Crystal record: Li7TiO6 (R3)

This crystal was built from Li7ZrO6 (R3) by replacing Zr by Ti.

Quantum ESPRESSO relaxed the cell in PBEsol, with GBRV 1.5 ultrasoft PBEsol pseudopotentials, cutoffs of 45 Ry for the orbitals and 360 Ry for the density, and Gaussian smearing of 0.1 eV. A copy was also relaxed with the machine-learned potential SevenNet-0.

Computing times, on virtual CPUs of a shared server
Method | k-points | One run
PBEsol (Quantum ESPRESSO) | 7×7×7 | 1.9 min on 6 CPUs
r2SCAN (VASP) | 7×7×7 | not given
SevenNet-0 | n/a | under 1 s on 1 CPU
One run is the wall time to compute the 14-atom cell from scratch, at fixed geometry with those k-points, plus any analysis of its bands, orbitals and charges, which differs between methods.

The density of states is a broadened average over interpolated bands, and can be 20% or more from the value at the Fermi level itself. The orbitals' densities at the program's own Fermi level add up to more than the PBEsol density of states. Two such values in three are over 10% too low, and some by half. A review of the runs doubts the density of states, as the average over energy may be centred away from the program's own Fermi level.

Method | Formation energy (eV/atom) | Volume per atom (Å³) | Bulk modulus (GPa) | Density of states within 0.4 eV of E_F (states/eV per atom)
PBEsol | −2.090 | 8.85 | n/a | 0.37
SevenNet-0 | −2.069 | 9.33 | 76 | n/a

It has no band gap in PBEsol, and the states at the Fermi level are mainly O p.

At 0 K, SevenNet-0 finds no imaginary vibration at the zone centre.

The crystal is trigonal (R3). Its primitive cell in fractional coordinates:
a, b, c = 5.666, 5.666, 5.666 Å; α, β, γ = 58.39°, 58.39°, 58.39°
Li 0.4961 0.9373 0.2347
Li 0.7211 0.487 0.1234
Li 0.1234 0.7211 0.487
Li 0.6549 0.6549 0.6549
Li 0.9373 0.2347 0.4961
Li 0.2347 0.4961 0.9373
Li 0.487 0.1234 0.7211
O 0.3755 0.7975 0.0677
O 0.8849 0.6407 0.2329
O 0.2329 0.8849 0.6407
O 0.7975 0.0677 0.3755
O 0.0677 0.3755 0.7975
O 0.6407 0.2329 0.8849
Ti 0.0014 0.0014 0.0014